Sr2Zn (I4/mmm)

This crystal was derived from Sr2Au (I4/mmm) by replacing Au by Zn.

Our DFT code relaxed the cell in r2SCAN, with our DFT code's soft PAW datasets, plane waves to 500 eV, Gaussian smearing of 0.1 eV. A copy was also relaxed with the hybrid HSE06 (our DFT code).

Computing times, on virtual CPUs of a shared AMD EPYC server
Method | k-points | One run
r2SCAN (our DFT code) | 9×9×9 | 28 s on 1 CPU
r2SCAN+SOC (our DFT code) | 9×9×9 | 78 s on 1 CPU
rMS-RPBEl (VASP) | 9×9×9 | not given
HSE06 (our DFT code) | 7×7×7 | 44 s on 4 CPUs
One run is the wall time to compute the 3-atom cell from scratch, at fixed geometry with those k-points, plus any analysis of its bands, orbitals and charges, which differs between methods.

The plasma energy is the unscreened one, from the bands' slopes on the Fermi surface, which was sampled on a fine grid of its own, and not on the k-mesh. It is not the plasmon's energy, which is shifted by transitions between bands. Among metals that have been measured, Drude fits to optical data mostly come within 10% of such values for simple and noble metals. They are up to about 40% lower for transition metals and their compounds, and lower still for strongly correlated ones. The mean over directions is a root mean square. The resistivity is only the part that phonons cause in a perfect, ordered crystal, by the Boltzmann equation with harmonic phonons and no thermal expansion. In tests, half of 74 compounds measured 1.1 to 2 times r2SCAN's value, or 1.2 to 2.1 times PBEsol's, in part from their defects. A quarter measured more, carbides often several times as much, and a few about a third less than was computed. The mean over directions is the inverse of the mean conductivity, and is near a polycrystal's value. HSE06 tends to make a metal's bands too wide and its moments too large, so a GGA is often nearer to measurement.

data_Sr2Zn
_symmetry_space_group_name_H-M 'I4/mmm'
_symmetry_Int_Tables_number 139
_cell_length_a 3.952
_cell_length_b 3.952
_cell_length_c 14.346
_cell_angle_alpha 90
_cell_angle_beta 90
_cell_angle_gamma 90
loop_
_atom_site_label
_atom_site_fract_x
_atom_site_fract_y
_atom_site_fract_z
Sr1 0 0 0.3702
Zn1 0 0 0

Property | r2SCAN | HSE06
Formation energy (eV/atom) | −0.135 | −0.092
Volume per atom (Å³) | 37.34 | 38.84
Resistivity from phonons at 300 K (mean over directions), in μΩ cm | 22.1 | n/a
Drude plasma energy (mean over directions), in eV | 3.87 | n/a

It has no band gap in r2SCAN, and the states at the Fermi level are mainly Sr d and Zn p. It has none in HSE06 either. Local-orbital PBEsol in the program SIESTA disagrees on the volume per atom, giving 33.24 Å³. LDA in the program GPAW disagrees on the volume per atom, giving 33.49 Å³.

At 0 K, r2SCAN finds no imaginary vibration in a supercell of 192 atoms.